RbKNaAs (P63mc)

RbKNaAs was derived from RbKNaSb (P-3m1) by relaxing it anew from a structure of space group P63mc, then replacing Sb by As.

How was it computed?
We optimised the atoms and lattice with plane-wave r2SCAN in VASP, keeping the symmetry. We then ran the hybrid HSE06 (our DFT code) on the result. For comparison we relaxed it with PBEsol (GPAW).

Computing times, on virtual CPUs of a shared Intel Xeon server
Method | k-points | One run
r2SCAN (VASP) | 5×5×2 | not given
PBEsol (GPAW) | 5×5×2 | 2.7 min on 2 CPUs
rSCAN (GPAW) | 5×5×2 | 8 min on 8 CPUs
HSE06 (our DFT code) | 3×3×1 | not given
HSEsol (our DFT code) | 3×3×1 | not given
One run is the wall time to compute the 8-atom cell from scratch, at fixed geometry with those k-points, plus any analysis of its bands, orbitals and charges, which differs between methods.

Optical values are for the mean permittivity over polarisations, from direct transitions, broadened by 0.1 eV or more, and lack excitons, local fields and phonons. They have a k-mesh of their own (8×8×4), which can leave them a few per cent off. For HSE06 they come from the transitions of r2SCAN, all moved by the difference between the direct gaps, which can jump by a few tenths of an eV where that gap changes its k-point or its bands. The onset of absorption is not the band gap. In tests on known crystals, it was typically 23% too low in PBEsol and 8% too low in r2SCAN, but 9% too high with the hybrid HSE06.

Where are the atoms?
The crystal is hexagonal (P63mc). Its primitive cell in JSON:
{"lattice_angstrom": [[5.3709, 0.0, 0.0], [-2.6855, 4.6513, 0.0], [0.0, 0.0, 10.9353]], "species": ["Na", "Na", "K", "K", "Rb", "Rb", "As", "As"], "fractional": [[0.0, 0.0, 0.1693], [0.0, 0.0, 0.6693], [0.3333, 0.6667, 0.3261], [0.6667, 0.3333, 0.8261], [0.3333, 0.6667, 0.0005], [0.6667, 0.3333, 0.5005], [0.3333, 0.6667, 0.6678], [0.6667, 0.3333, 0.1678]]}

What does the calculation predict?
Property | r2SCAN | HSE06 | PBEsol
Band gap (eV) | 0.55 | 0.70 | 0.16
Formation energy (eV/atom) | −0.489 | n/a | −0.344
Volume per atom (Å³) | 34.15 | n/a | 33.50
Onset of strong absorption (10 per μm), in eV | 1.90 | 2.02 | 1.64
Reflectance at 589 nm (%) | 34.6 | 30.2 | 37.6
Refractive index at 589 nm | 3.36 | 3.30 | 2.67

In r2SCAN the gap is direct; the valence edge is mainly As p; the conduction edge is mainly As s and Na s. Local-orbital rev-vdW-DF2 in the program CP2K has no result, as it failed a test of convergence.

What is known of its stability?
At 0 K, PBEsol finds no imaginary vibration at the zone centre.